Relaxed structures from a DFT study of Pd on Si's site in Si2ON2 (Cmc21)

They can include metastable forms and reference structures, such as a clean host or a free molecule. Learned potentials proposed many of the starting structures, and made any amorphous part.

A periodic cell (N32O16PdSi31, net moment 2 μB), relaxed in HSE06:
80
Lattice="8.8846 -5.5009 0 -8.8846 -5.5009 0 0 -5.5009 -9.712" pbc="T T T"
Si -2.967 -12.861 -9.696
Si -1.557 -10.16 -9.689
Si -2.842 -7.398 -9.701
O 4.472 -12.533 -9.569
Si 7.176 -10.093 -9.607
O -4.533 -12.477 -9.505
O 0.025 -9.874 -9.459
O -0.272 -15.044 -9.053
N 2.658 -14.418 -8.976
N 1.944 -11.729 -8.985
N 2.561 -9.008 -8.987
N 1.73 -6.405 -9.003
N -1.988 -11.658 -8.936
N 6.909 -11.644 -8.916
N -2.469 -8.902 -8.935
N 6.151 -8.893 -8.934
Si 1.573 -11.882 -7.312
Si -1.569 -11.815 -7.274
Si -5.972 -9.127 -7.311
Si -2.848 -9.066 -7.262
Si 2.846 -9.11 -7.293
Si 1.51 -6.367 -7.31
Si 5.943 -9.033 -7.232
Si -1.605 -6.29 -7.248
O -0.004 -12.18 -7.064
O -4.405 -9.434 -7.002
O 4.398 -9.383 -6.917
O -0.05 -6.616 -6.945
N 2.506 -13.119 -6.556
N -6.911 -10.37 -6.578
N 1.934 -10.368 -6.558
N 2.446 -7.605 -6.553
N -2.507 -13.031 -6.502
N -1.899 -10.295 -6.509
N 6.886 -10.282 -6.51
N -2.515 -7.55 -6.508
Si 1.602 -10.217 -4.881
Si -5.996 -7.488 -4.894
Si 2.878 -7.449 -4.899
Si 1.583 -4.722 -4.907
Si -1.565 -4.643 -4.856
Si -1.533 -10.142 -4.836
Si -2.863 -7.403 -4.835
Si 6.029 -7.376 -4.827
O 0.02 -4.369 -4.656
O 0.046 -9.86 -4.586
O -4.443 -7.138 -4.596
O 4.441 -7.092 -4.623
N 1.947 -11.752 -4.16
N 2.562 -8.978 -4.151
N -1.949 -11.628 -4.054
N -6.362 -9 -4.14
N -2.431 -8.891 -4.067
N 6.462 -8.872 -4.082
N 1.931 -6.231 -4.133
N -1.975 -6.136 -4.082
Si 2.979 -9.074 -2.491
Si -7.25 -6.414 -2.49
Si 1.554 -6.379 -2.463
Si 2.894 -3.66 -2.468
Si -2.851 -9.05 -2.406
Si -1.585 -6.313 -2.415
Si 7.353 -6.261 -2.386
Si -2.77 -3.527 -2.415
O 0.054 -12.036 -2.174
O -4.413 -9.452 -2.218
O 4.54 -9.308 -2.195
O -0.019 -6.689 -2.206
N 2.206 -10.445 -1.796
N -6.396 -7.67 -1.713
N 2.473 -7.627 -1.705
N 1.96 -4.885 -1.698
N -1.903 -4.797 -1.654
N -1.907 -10.26 -1.604
N -2.541 -7.529 -1.648
N 6.492 -7.539 -1.639
Pd 1.324 -10.123 -0.155
Si 2.91 -7.429 -0.041
Si 1.59 -4.721 -0.022
Si 2.824 -1.974 -0.034

A periodic cell (N32O16PdSi31, charge +2), relaxed in DD-RSH-CAM:
80
Lattice="8.8846 -5.5009 0 -8.8846 -5.5009 0 0 -5.5009 -9.712" pbc="T T T"
Si -1.573 -10.201 -9.708
Si 7.114 -10.174 -9.705
O 4.478 -12.658 -9.561
O -4.486 -12.604 -9.542
O 0.002 -9.945 -9.495
O -0.249 -15.08 -9.356
N 1.991 -11.702 -8.953
N 2.451 -8.936 -8.953
N 1.871 -6.273 -8.984
N -2.6 -14.413 -8.935
N -1.999 -11.682 -8.938
N 6.897 -11.674 -8.942
N -6.227 -8.942 -8.941
N -2.448 -8.937 -8.938
Si -1.569 -11.834 -7.281
Si 1.57 -11.85 -7.288
Si -2.818 -9.082 -7.27
Si 2.841 -9.089 -7.278
Si -1.611 -6.309 -7.269
Si -5.95 -9.118 -7.198
Si 5.974 -9.055 -7.239
Si 1.53 -6.345 -7.241
O 0.005 -12.14 -7.102
O -0.032 -6.572 -7.072
O -4.394 -9.388 -7.043
O 4.406 -9.338 -7.044
N -2.476 -13.069 -6.509
N 2.479 -13.107 -6.531
N -6.904 -10.355 -6.534
N 1.963 -10.356 -6.524
N -1.93 -10.333 -6.512
N 6.874 -10.32 -6.518
N -2.472 -7.578 -6.516
N 2.437 -7.592 -6.525
Si 1.575 -10.196 -4.862
Si -5.996 -7.464 -4.862
Si -2.861 -7.436 -4.852
Si 2.879 -7.438 -4.869
Si -1.586 -4.684 -4.86
Si 1.556 -4.707 -4.859
Si -1.558 -10.183 -4.846
Si 6.026 -7.426 -4.845
O -0.006 -4.434 -4.673
O 0.017 -9.927 -4.609
O -4.439 -7.186 -4.64
O 4.444 -7.169 -4.645
N -1.968 -11.675 -4.078
N 1.986 -11.703 -4.095
N -6.426 -8.958 -4.113
N -2.45 -8.927 -4.09
N 2.491 -8.947 -4.108
N 6.445 -8.917 -4.089
N -1.994 -6.17 -4.092
N 1.971 -6.201 -4.1
Si 2.955 -9.038 -2.48
Si -7.318 -6.427 -2.469
Si 2.864 -3.642 -2.46
Si -2.885 -9.057 -2.443
Si 1.536 -6.356 -2.449
Si -1.593 -6.332 -2.435
Si 7.298 -6.302 -2.421
Si -2.803 -3.569 -2.431
O 0.009 -11.951 -2.155
O -4.452 -9.352 -2.234
O 4.495 -9.288 -2.212
O -0.022 -6.634 -2.232
N 2.175 -10.439 -1.711
N -2.036 -10.329 -1.653
N -6.465 -7.661 -1.689
N -2.495 -7.573 -1.662
N 2.413 -7.638 -1.657
N 6.488 -7.591 -1.651
N 1.984 -4.886 -1.67
N -1.964 -4.84 -1.658
Si 2.875 -1.997 -0.061
Pd 1.449 -10.08 -0.037
Si -2.904 -7.394 -0.013
Si 2.919 -7.373 -0.048
Si 1.56 -4.711 -0.015
Si -2.824 -1.959 -0.004

A periodic cell (N32O16PdSi31), relaxed in DD-RSH-CAM:
80
Lattice="8.8846 -5.5009 0 -8.8846 -5.5009 0 0 -5.5009 -9.712" pbc="T T T"
Si -2.952 -12.869 -9.685
Si -1.56 -10.168 -9.682
Si -2.86 -7.423 -9.69
O 4.43 -12.716 -9.587
Si 7.182 -10.101 -9.555
O -4.522 -12.531 -9.542
O 0.027 -9.952 -9.504
N 2.527 -14.5 -8.984
N 1.976 -11.741 -8.985
N 2.494 -8.963 -8.983
N 1.812 -6.294 -9.009
O -0.278 -15.2 -8.924
N -2.017 -11.647 -8.915
N 6.796 -11.639 -8.885
N -2.425 -8.9 -8.912
N 6.182 -8.875 -8.908
Si 1.573 -11.875 -7.319
Si -1.578 -11.803 -7.262
Si -6.017 -9.148 -7.312
Si -2.86 -9.063 -7.256
Si 2.83 -9.085 -7.3
Si 1.49 -6.339 -7.304
Si 5.945 -9.017 -7.219
Si -1.641 -6.284 -7.244
O -0.006 -12.1 -7.099
O -4.434 -9.37 -7.088
O 4.385 -9.292 -6.963
O -0.072 -6.573 -7.029
N 2.464 -13.142 -6.564
N 1.97 -10.375 -6.567
N 2.396 -7.596 -6.554
N -2.466 -13.037 -6.476
N -6.902 -10.386 -6.544
N -1.958 -10.306 -6.479
N 6.831 -10.296 -6.481
N -2.493 -7.568 -6.482
Si 1.607 -10.228 -4.896
Si -6.013 -7.51 -4.905
Si 2.881 -7.465 -4.904
Si 1.576 -4.746 -4.882
Si -1.539 -10.149 -4.821
Si -2.868 -7.42 -4.821
Si 6.044 -7.377 -4.811
Si -1.582 -4.656 -4.845
O 4.45 -7.147 -4.67
O 0.008 -4.459 -4.678
O 0.046 -9.915 -4.641
O -4.454 -7.221 -4.638
N 1.96 -11.759 -4.175
N 2.549 -8.987 -4.157
N -6.395 -9.007 -4.13
N 6.513 -8.855 -4.062
N 1.963 -6.244 -4.115
N -2.027 -6.13 -4.061
N -1.959 -11.621 -4.016
N -2.399 -8.886 -4.038
Si 2.988 -9.109 -2.5
Si -7.203 -6.377 -2.498
Si 1.553 -6.391 -2.458
Si 2.894 -3.661 -2.467
Si -2.837 -9.044 -2.384
Si -1.6 -6.297 -2.408
Si 7.379 -6.236 -2.353
Si -2.75 -3.497 -2.407
O -4.409 -9.39 -2.239
O 4.56 -9.166 -2.25
O -0.027 -6.61 -2.241
O 0.093 -11.918 -2.149
N 2.34 -10.491 -1.8
N -6.437 -7.688 -1.714
N 2.393 -7.687 -1.694
N 2.009 -4.914 -1.687
N -1.915 -10.252 -1.561
N -2.508 -7.531 -1.626
N 6.544 -7.53 -1.607
N -1.942 -4.795 -1.635
Pd 1.291 -10.171 -0.189
Si 2.859 -7.497 -0.056
Si 2.836 -1.962 -0.064
Si 1.597 -4.736 -0.027

A periodic cell (N32O16PdSi31, charge -1, net moment 1 μB), relaxed in DD-RSH-CAM:
80
Lattice="8.8846 -5.5009 0 -8.8846 -5.5009 0 0 -5.5009 -9.712" pbc="T T T"
Si -2.972 -12.871 -9.684
Si -1.559 -10.167 -9.681
Si -2.855 -7.411 -9.692
O 4.456 -12.632 -9.614
O -4.534 -12.534 -9.543
Si 7.188 -10.098 -9.542
O 0.028 -9.947 -9.504
N 2.564 -14.427 -8.975
N 1.979 -11.726 -8.983
N 2.532 -9 -8.985
N 1.764 -6.368 -9.002
O -0.305 -15.185 -8.888
N -2.021 -11.649 -8.918
N 6.82 -11.645 -8.882
N -2.434 -8.899 -8.917
N 6.155 -8.882 -8.913
Si 1.584 -11.874 -7.321
Si -1.572 -11.803 -7.267
Si -6.007 -9.118 -7.348
Si -2.858 -9.056 -7.255
Si 2.831 -9.085 -7.3
Si 1.504 -6.338 -7.34
Si 5.94 -9.019 -7.221
Si -1.615 -6.278 -7.242
O -0.002 -12.093 -7.102
O -4.422 -9.352 -7.053
O -0.058 -6.55 -6.977
O 4.386 -9.289 -6.941
N 2.47 -13.127 -6.55
N -6.878 -10.377 -6.563
N 1.971 -10.371 -6.561
N 2.399 -7.599 -6.552
N -2.46 -13.037 -6.48
N -1.95 -10.303 -6.484
N 6.826 -10.295 -6.478
N -2.472 -7.564 -6.481
Si 1.62 -10.229 -4.888
Si -6.004 -7.506 -4.903
Si 2.877 -7.463 -4.911
Si 1.594 -4.738 -4.909
Si -1.533 -10.151 -4.825
Si -2.854 -7.418 -4.822
Si 6.043 -7.377 -4.816
Si -1.569 -4.653 -4.849
O 4.451 -7.15 -4.675
O 0.02 -4.449 -4.693
O 0.05 -9.928 -4.641
O -4.438 -7.223 -4.636
N 1.98 -11.756 -4.174
N 2.549 -8.976 -4.158
N -6.387 -9.002 -4.129
N 6.52 -8.854 -4.063
N 1.969 -6.231 -4.123
N -2.014 -6.127 -4.059
N -1.974 -11.615 -4.021
N -2.383 -8.883 -4.037
Si 2.976 -9.098 -2.491
Si -7.199 -6.368 -2.494
Si 1.574 -6.379 -2.461
Si 2.895 -3.646 -2.463
Si -2.829 -9.048 -2.382
Si -1.587 -6.299 -2.405
Si 7.383 -6.246 -2.362
Si -2.754 -3.5 -2.409
O 4.56 -9.187 -2.261
O 0.085 -11.974 -2.217
O -4.401 -9.391 -2.249
O -0.013 -6.608 -2.245
N 2.293 -10.463 -1.825
N -6.426 -7.679 -1.71
N 2.438 -7.648 -1.705
N 2.002 -4.896 -1.691
N -1.903 -10.258 -1.56
N -2.501 -7.533 -1.625
N 6.547 -7.535 -1.611
N -1.938 -4.796 -1.636
Pd 1.229 -10.148 -0.231
Si 2.882 -7.484 -0.039
Si 1.606 -4.733 -0.023
Si 2.801 -1.959 -0.036

A periodic cell (N32O16PdSi31, charge -4), relaxed in DD-RSH-CAM:
80
Lattice="8.8846 -5.5009 0 -8.8846 -5.5009 0 0 -5.5009 -9.712" pbc="T T T"
Si 2.896 -12.973 -9.707
Si 7.479 -10.18 -9.666
Si 2.833 -7.427 -9.703
O -4.441 -12.693 -9.623
O 4.459 -12.522 -9.63
O -0.016 -9.937 -9.551
N -2.527 -14.447 -8.999
N -1.993 -11.694 -8.977
N 1.963 -11.694 -8.968
N 6.922 -11.733 -9.03
N 2.506 -8.998 -8.975
N -2.507 -8.94 -8.987
N 2.672 -14.38 -8.928
N 2.021 -6.323 -8.871
O 8.391 -10.145 -8.165
Si -1.312 -6.053 -7.443
Si 1.598 -11.851 -7.304
Si -1.573 -11.819 -7.317
Si -5.953 -9.077 -7.338
Si 2.863 -9.07 -7.301
Si 6.024 -9.082 -7.325
Si -2.815 -8.987 -7.287
Si 1.631 -6.326 -7.308
O 0.003 -12.074 -7.11
O 4.44 -9.293 -7.103
O -4.369 -9.277 -6.964
O 0.089 -6.677 -6.88
N -1.948 -10.317 -6.563
N -2.348 -7.516 -6.579
N -2.451 -13.077 -6.542
N 2.454 -13.097 -6.513
N 2.003 -10.353 -6.531
N -6.8 -10.346 -6.502
N 2.488 -7.611 -6.494
N 6.734 -10.359 -6.446
Si -2.817 -7.421 -4.956
Si -1.559 -10.181 -4.896
Si 1.613 -10.205 -4.854
Si -6.004 -7.45 -4.879
Si 2.875 -7.452 -4.867
Si 6.029 -7.438 -4.882
Si -1.603 -4.699 -4.874
Si 1.592 -4.695 -4.896
O 0.022 -9.949 -4.696
O -4.412 -7.199 -4.707
O 4.458 -7.167 -4.661
O -0.006 -4.442 -4.719
N -1.996 -11.668 -4.136
N 1.997 -11.711 -4.125
N -6.44 -8.931 -4.097
N -2.431 -8.916 -4.133
N 2.491 -8.929 -4.119
N 6.426 -8.924 -4.095
N -1.988 -6.178 -4.085
N 1.998 -6.178 -4.097
Si -2.849 -9.093 -2.463
Si 7.283 -6.324 -2.452
O -0.045 -12.214 -2.368
Si 2.781 -9.1 -2.414
Si -7.361 -6.289 -2.437
Si -1.577 -6.328 -2.443
Si 1.604 -6.319 -2.438
Si -2.915 -3.582 -2.446
Si 2.847 -3.537 -2.437
O 4.399 -9.365 -2.256
O -4.45 -9.285 -2.295
O 0.009 -6.535 -2.253
N 1.766 -10.267 -1.869
N -2.035 -10.363 -1.704
N -6.459 -7.57 -1.675
N -2.431 -7.598 -1.694
N 2.484 -7.555 -1.688
N 6.396 -7.604 -1.708
N -2.014 -4.841 -1.679
N 1.985 -4.82 -1.676
Pd 0.765 -10.008 -0.045
Si -2.878 -7.475 -0.038
Si -1.607 -4.688 -0.019
Si 1.582 -4.705 -0.008
Si -2.881 -1.915 -0.039

A periodic cell (N32O16PdSi31, charge -2, net moment 2 μB), relaxed in DD-RSH-CAM:
80
Lattice="8.8846 -5.5009 0 -8.8846 -5.5009 0 0 -5.5009 -9.712" pbc="T T T"
Si -3.002 -12.872 -9.698
Si -1.558 -10.171 -9.686
Si -2.843 -7.398 -9.699
O 4.484 -12.563 -9.624
O -4.549 -12.489 -9.586
Si 7.148 -10.064 -9.557
O 0.029 -9.955 -9.5
N 1.988 -11.727 -8.981
N 2.551 -9.008 -8.983
N 1.785 -6.39 -8.952
O -0.43 -15.033 -8.887
N -2.025 -11.659 -8.93
N 6.849 -11.638 -8.899
N -6.201 -8.906 -8.946
N -2.433 -8.897 -8.924
N 6.029 -8.9 -8.941
Si 1.593 -11.876 -7.32
Si -1.565 -11.81 -7.282
Si -5.962 -9.105 -7.337
Si 2.822 -9.078 -7.292
Si -2.835 -9.047 -7.254
Si -1.593 -6.255 -7.256
Si 1.527 -6.327 -7.334
Si 5.915 -9.017 -7.239
O 0.003 -12.101 -7.111
O -4.383 -9.347 -6.984
O 4.373 -9.286 -6.898
O -0.046 -6.506 -6.95
N 1.96 -10.367 -6.562
N 2.483 -13.119 -6.545
N -2.464 -13.037 -6.496
N -6.845 -10.366 -6.549
N -1.924 -10.303 -6.5
N 6.809 -10.288 -6.486
N -2.446 -7.551 -6.49
N 2.393 -7.599 -6.535
Si 1.625 -10.226 -4.882
Si -6.008 -7.499 -4.902
Si 2.877 -7.455 -4.91
Si 1.602 -4.73 -4.909
Si -1.569 -4.647 -4.861
Si -1.527 -10.15 -4.835
Si -2.851 -7.41 -4.836
Si 6.039 -7.376 -4.83
O 4.454 -7.136 -4.682
O 0.02 -4.444 -4.705
O 0.05 -9.917 -4.641
O -4.434 -7.214 -4.644
N 1.955 -11.769 -4.201
N 2.556 -8.96 -4.175
N -6.393 -8.991 -4.122
N -2.388 -8.88 -4.054
N 6.517 -8.852 -4.072
N 1.977 -6.219 -4.116
N -2.008 -6.123 -4.066
N -1.986 -11.61 -4.04
Si 2.954 -9.102 -2.5
Si 1.591 -6.373 -2.452
Si -7.228 -6.347 -2.507
Si 2.876 -3.619 -2.453
Si -2.841 -9.044 -2.398
Si -1.579 -6.299 -2.409
Si 7.368 -6.248 -2.375
Si -2.768 -3.504 -2.416
O 0.053 -12.026 -2.269
O -4.416 -9.364 -2.263
O 4.551 -9.207 -2.275
O -0.004 -6.602 -2.25
N 2.222 -10.434 -1.925
N -6.452 -7.66 -1.705
N 2.475 -7.624 -1.707
N 1.998 -4.882 -1.686
N -1.942 -10.266 -1.58
N -2.498 -7.533 -1.635
N 6.534 -7.54 -1.623
N -1.937 -4.796 -1.643
Pd 1.223 -10.088 -0.176
Si 2.918 -7.484 -0.027
Si 1.617 -4.733 -0.014
Si 2.78 -1.939 -0.022

A periodic cell (N32O16PdSi31, net moment 2 μB), relaxed in DD-RSH-CAM:
80
Lattice="8.8846 -5.5009 0 -8.8846 -5.5009 0 0 -5.5009 -9.712" pbc="T T T"
Si -2.955 -12.876 -9.694
Si -1.563 -10.172 -9.688
Si -2.837 -7.412 -9.699
O 4.475 -12.604 -9.606
Si 7.166 -10.109 -9.607
O -4.524 -12.548 -9.541
O 0.021 -9.941 -9.497
O -0.267 -15.12 -9.09
N 2.62 -14.403 -8.957
N 1.981 -11.717 -8.97
N 2.524 -9.001 -8.972
N 1.778 -6.389 -8.985
N -2.016 -11.655 -8.924
N 6.867 -11.645 -8.902
N -2.438 -8.901 -8.924
N 6.187 -8.889 -8.92
Si 1.578 -11.869 -7.308
Si -1.573 -11.808 -7.272
Si -5.979 -9.111 -7.304
Si -2.844 -9.058 -7.259
Si 2.839 -9.096 -7.288
Si 1.516 -6.352 -7.303
Si 5.949 -9.026 -7.23
Si -1.609 -6.284 -7.247
O -0.002 -12.111 -7.1
O -4.407 -9.362 -7.033
O 4.396 -9.311 -6.954
O -0.049 -6.55 -6.987
N -6.88 -10.372 -6.561
N 2.472 -13.12 -6.538
N -2.47 -13.041 -6.49
N 1.968 -10.371 -6.543
N -1.937 -10.305 -6.495
N 6.854 -10.292 -6.498
N -2.475 -7.56 -6.493
N 2.411 -7.608 -6.537
Si 1.604 -10.221 -4.878
Si -6.001 -7.492 -4.888
Si 2.875 -7.455 -4.895
Si -1.571 -4.658 -4.854
Si 1.585 -4.727 -4.899
Si -1.541 -10.157 -4.833
Si -2.857 -7.417 -4.832
Si 6.035 -7.391 -4.826
O 4.446 -7.159 -4.658
O 0.015 -4.438 -4.688
O 0.041 -9.928 -4.624
O -4.439 -7.207 -4.633
N 1.986 -11.737 -4.141
N -6.401 -8.987 -4.123
N 2.525 -8.967 -4.133
N -2.403 -8.891 -4.056
N 6.493 -8.872 -4.071
N 1.968 -6.22 -4.117
N -2.007 -6.135 -4.07
N -1.975 -11.631 -4.042
Si 2.974 -9.056 -2.487
Si -7.246 -6.402 -2.485
Si 1.56 -6.366 -2.457
Si 2.885 -3.645 -2.463
Si -2.85 -9.045 -2.405
Si -1.589 -6.306 -2.414
Si 7.349 -6.258 -2.383
Si -2.769 -3.522 -2.414
O 0.058 -11.957 -2.199
O -4.42 -9.378 -2.249
O 4.537 -9.24 -2.237
O -0.016 -6.617 -2.241
N 2.242 -10.446 -1.776
N -6.433 -7.67 -1.699
N 2.439 -7.632 -1.689
N 1.992 -4.887 -1.683
N -1.951 -10.276 -1.596
N 6.527 -7.551 -1.627
N -2.503 -7.541 -1.636
N -1.943 -4.807 -1.642
Pd 1.343 -10.141 -0.16
Si 2.907 -7.436 -0.034
Si 1.592 -4.729 -0.017
Si 2.824 -1.987 -0.03

A periodic cell (N32O16PdSi31, charge +2), relaxed in HSE06:
80
Lattice="8.8846 -5.5009 0 -8.8846 -5.5009 0 0 -5.5009 -9.712" pbc="T T T"
Si -2.941 -12.861 -9.701
Si -1.545 -10.183 -9.694
Si -2.817 -7.44 -9.707
O 4.454 -12.711 -9.557
Si 7.14 -10.108 -9.612
O -4.517 -12.464 -9.514
O 0.031 -9.884 -9.448
O -0.274 -15.083 -9.057
N 2.478 -14.438 -8.966
N 1.954 -11.735 -8.991
N 2.523 -8.97 -8.992
N 1.778 -6.357 -9.023
N -1.974 -11.671 -8.934
N 6.856 -11.649 -8.918
N -2.435 -8.922 -8.938
N 6.166 -8.886 -8.927
Si 1.559 -11.87 -7.308
Si -1.575 -11.828 -7.268
Si -2.839 -9.087 -7.278
Si 2.851 -9.106 -7.292
Si 1.489 -6.382 -7.277
Si -1.643 -6.31 -7.255
Si -5.993 -9.153 -7.232
Si 5.951 -9.041 -7.225
O -0.003 -12.186 -7.071
O -4.429 -9.475 -7.15
O -0.071 -6.663 -7.031
O 4.396 -9.39 -6.942
N 2.501 -13.125 -6.576
N -6.955 -10.377 -6.568
N 1.928 -10.361 -6.572
N 2.455 -7.596 -6.561
N -2.503 -13.044 -6.494
N -1.924 -10.314 -6.499
N 6.886 -10.301 -6.513
N -2.544 -7.573 -6.512
Si 1.58 -10.204 -4.899
Si -6.002 -7.484 -4.898
Si 2.896 -7.443 -4.902
Si -1.585 -4.661 -4.855
Si 1.549 -4.729 -4.881
Si -1.542 -10.144 -4.831
Si -2.878 -7.415 -4.836
Si 6.042 -7.384 -4.819
O 0.039 -9.832 -4.591
O -4.461 -7.13 -4.602
O 4.45 -7.091 -4.604
O 0 -4.378 -4.638
N 1.913 -11.753 -4.175
N -6.373 -9.001 -4.157
N 2.571 -8.987 -4.161
N -2.463 -8.907 -4.072
N 6.45 -8.887 -4.081
N -1.983 -6.154 -4.088
N 1.926 -6.242 -4.14
N -1.91 -11.646 -4.047
Si 3.035 -9.055 -2.53
Si -7.255 -6.438 -2.519
Si 1.522 -6.387 -2.482
Si 2.894 -3.682 -2.49
Si -2.87 -9.051 -2.41
Si -1.594 -6.331 -2.424
Si 7.349 -6.239 -2.376
Si -2.735 -3.54 -2.415
O -4.43 -9.457 -2.204
O 4.562 -9.307 -2.157
O -0.029 -6.723 -2.206
O 0.084 -11.863 -2.063
N 2.311 -10.481 -1.772
N -6.403 -7.675 -1.734
N 2.442 -7.658 -1.721
N -2.552 -7.536 -1.653
N 1.954 -4.899 -1.706
N -1.883 -4.813 -1.658
N -1.943 -10.257 -1.597
N 6.531 -7.549 -1.639
Pd 1.31 -10.169 -0.156
Si 2.892 -7.39 -0.094
Si 2.878 -1.987 -0.074
Si 1.572 -4.715 -0.04

A periodic cell (N32O16PdSi31, charge +1, net moment 1 μB), relaxed in HSE06:
80
Lattice="8.8846 -5.5009 0 -8.8846 -5.5009 0 0 -5.5009 -9.712" pbc="T T T"
Si -2.944 -12.86 -9.697
Si -1.553 -10.168 -9.687
Si -2.856 -7.426 -9.697
O 4.433 -12.645 -9.558
Si 7.165 -10.104 -9.598
O -4.516 -12.474 -9.515
O 0.028 -9.875 -9.461
O -0.252 -15.111 -9.023
N 1.937 -11.742 -9
N -6.298 -8.999 -9
N 2.527 -8.974 -8.998
N 1.776 -6.348 -9.02
N -1.976 -11.664 -8.931
N 6.86 -11.649 -8.915
N -2.463 -8.917 -8.93
N 6.175 -8.885 -8.926
Si 1.563 -11.883 -7.322
Si -1.572 -11.821 -7.265
Si -6.002 -9.156 -7.307
Si -2.861 -9.083 -7.263
Si 2.843 -9.103 -7.303
Si 1.492 -6.365 -7.294
Si -1.635 -6.306 -7.252
Si 5.947 -9.037 -7.226
O -0.005 -12.182 -7.059
O -4.431 -9.453 -7.052
O -0.067 -6.649 -7.007
O 4.392 -9.38 -6.942
N 2.505 -13.129 -6.585
N -6.947 -10.375 -6.572
N 1.928 -10.364 -6.579
N 2.449 -7.594 -6.566
N -2.504 -13.039 -6.493
N -1.919 -10.307 -6.499
N 6.88 -10.296 -6.508
N -2.534 -7.566 -6.507
Si 1.586 -10.217 -4.905
Si -5.999 -7.496 -4.917
Si 2.885 -7.447 -4.906
Si -1.577 -4.654 -4.854
Si 1.565 -4.729 -4.896
Si -1.541 -10.143 -4.831
Si -2.876 -7.412 -4.834
Si 6.035 -7.379 -4.819
O 0.04 -9.847 -4.592
O -4.458 -7.136 -4.599
O 4.444 -7.095 -4.613
O 0.009 -4.38 -4.641
N 1.921 -11.764 -4.187
N -6.366 -9.005 -4.154
N 2.565 -8.99 -4.17
N -2.448 -8.899 -4.063
N 6.459 -8.878 -4.08
N 1.926 -6.241 -4.137
N -1.985 -6.147 -4.082
N -1.929 -11.637 -4.04
Si 3.008 -9.067 -2.525
Si -7.248 -6.436 -2.525
Si 1.535 -6.389 -2.473
Si 2.897 -3.677 -2.487
Si -2.857 -9.049 -2.402
Si -1.592 -6.318 -2.418
Si 7.348 -6.246 -2.37
Si -2.752 -3.531 -2.414
O -4.419 -9.456 -2.21
O 4.55 -9.308 -2.189
O -0.027 -6.701 -2.205
O 0.077 -11.925 -2.099
N 2.285 -10.482 -1.791
N -6.395 -7.672 -1.733
N 2.43 -7.668 -1.711
N 1.959 -4.896 -1.71
N -1.897 -4.803 -1.653
N -1.915 -10.251 -1.591
N -2.543 -7.531 -1.649
N 6.505 -7.541 -1.633
Pd 1.314 -10.18 -0.179
Si 2.866 -7.468 -0.056
Si 2.863 -1.973 -0.066
Si 1.581 -4.726 -0.036

A periodic cell (N32O16PdSi31, charge -2, net moment 2 μB), relaxed in HSE06:
80
Lattice="8.8846 -5.5009 0 -8.8846 -5.5009 0 0 -5.5009 -9.712" pbc="T T T"
Si -3.007 -12.863 -9.7
Si -1.555 -10.159 -9.688
Si -2.846 -7.378 -9.701
O 4.478 -12.496 -9.594
O -4.551 -12.425 -9.551
Si 7.184 -10.041 -9.56
O 0.033 -9.888 -9.46
N 1.955 -11.738 -8.994
N 2.585 -9.009 -8.998
N -6.17 -8.935 -8.975
N 6.01 -8.905 -8.955
N 1.744 -6.391 -8.98
N -1.995 -11.664 -8.943
N 6.904 -11.633 -8.913
N -2.469 -8.897 -8.935
O -0.423 -14.95 -8.846
Si 1.588 -11.886 -7.322
Si -1.559 -11.82 -7.285
Si -5.96 -9.122 -7.349
Si -2.845 -9.058 -7.257
Si 2.829 -9.087 -7.299
Si -1.591 -6.265 -7.255
Si 1.52 -6.334 -7.346
Si 5.913 -9.029 -7.245
O 0.004 -12.169 -7.069
O -4.388 -9.419 -6.952
O 4.375 -9.356 -6.869
O -0.045 -6.569 -6.915
N 2.519 -13.117 -6.564
N -6.882 -10.36 -6.567
N 1.926 -10.36 -6.574
N 2.432 -7.588 -6.555
N -2.499 -13.031 -6.51
N -1.888 -10.295 -6.517
N 6.835 -10.284 -6.494
N -2.489 -7.545 -6.505
Si 1.621 -10.219 -4.88
Si -6.007 -7.495 -4.907
Si 2.881 -7.447 -4.913
Si 1.598 -4.725 -4.915
Si -1.568 -4.637 -4.861
Si -1.52 -10.137 -4.841
Si -2.86 -7.401 -4.837
Si 6.035 -7.364 -4.832
O 0.022 -4.38 -4.671
O 0.055 -9.844 -4.605
O -4.442 -7.145 -4.607
O 4.451 -7.068 -4.647
N 1.915 -11.781 -4.215
N 2.592 -8.97 -4.188
N -1.953 -11.612 -4.053
N -6.36 -9.003 -4.138
N -2.42 -8.887 -4.065
N 6.483 -8.854 -4.081
N 1.94 -6.228 -4.131
N -1.979 -6.129 -4.075
Si 2.955 -9.111 -2.498
Si -7.235 -6.362 -2.507
Si 1.584 -6.385 -2.455
Si 2.886 -3.634 -2.46
Si -2.84 -9.055 -2.397
Si -1.576 -6.309 -2.41
Si 7.377 -6.252 -2.378
Si -2.771 -3.509 -2.414
O 0.053 -12.104 -2.241
O -4.411 -9.435 -2.234
O 4.55 -9.273 -2.229
O -0.007 -6.671 -2.216
N 2.18 -10.429 -1.924
N -6.412 -7.659 -1.718
N 2.507 -7.615 -1.721
N 1.964 -4.877 -1.701
N -1.901 -4.789 -1.655
N -1.897 -10.254 -1.588
N -2.529 -7.527 -1.647
N 6.505 -7.529 -1.635
Pd 1.184 -10.07 -0.187
Si 2.919 -7.481 -0.035
Si 1.615 -4.724 -0.018
Si 2.785 -1.926 -0.029
